Cu2TiSeTe2 (Cmc21)

Cu2TiSeTe2 was derived from Cu2GeSeTe2 (Cmc21) by replacing Ge by Ti.

Structure relaxed by r2SCAN in the program VASP. Also run on that structure: the hybrid HSE06 (VASP). Relaxed separately: PBEsol (VASP) and the machine-learned potential SevenNet-0.

Computing times, on virtual CPUs of a shared Intel Xeon server
Method | k-points | One run
r2SCAN (VASP) | 6×6×5 | 4.2 min on 12 CPUs
PBEsol (VASP) | 6×6×5 | 4.3 min on 2 CPUs
HSE06 (VASP) | 3×3×3 | 7.8 min on 16 CPUs
SevenNet-0 | n/a | under 1 s on 1 CPU
One run is the wall time to compute the 12-atom cell from scratch, at fixed geometry with those k-points, plus any analysis of its bands, orbitals and charges, which differs between methods.

An atom moved by 1.4 Å as the cell relaxed, so its bonds may not be those that it was built with. Spin-orbit coupling is left out of the properties listed below, though the crystal holds Te.

{"space_group": "Cmc21 (No. 36)", "abc_angstrom": [12.682, 6.49, 6.355], "angles": [90, 90, 90], "sites": [["Cu", "8b", 0.3456, 0.3946, 0.4886], ["Ti", "4a", 0, 0.445, 0.112], ["Se", "4a", 0, 0.2118, 0.8109], ["Te", "8b", 0.1557, 0.2867, 0.3648]]}

Cu has 1 Se at 2.36 and 3 Te at 2.63 to 2.66 Å.

Property | r2SCAN | HSE06 | PBEsol | SevenNet-0
Band gap (eV) | 0.05 | 0.33 | 0.00 | n/a
Formation energy (eV/atom) | −0.476 | n/a | −0.395 | −0.443
Volume per atom (Å³) | 21.79 | n/a | 20.39 | 22.16
Bulk modulus (GPa) | n/a | n/a | n/a | 48

At 0 K, SevenNet-0 finds no imaginary vibration in a supercell of 24 atoms.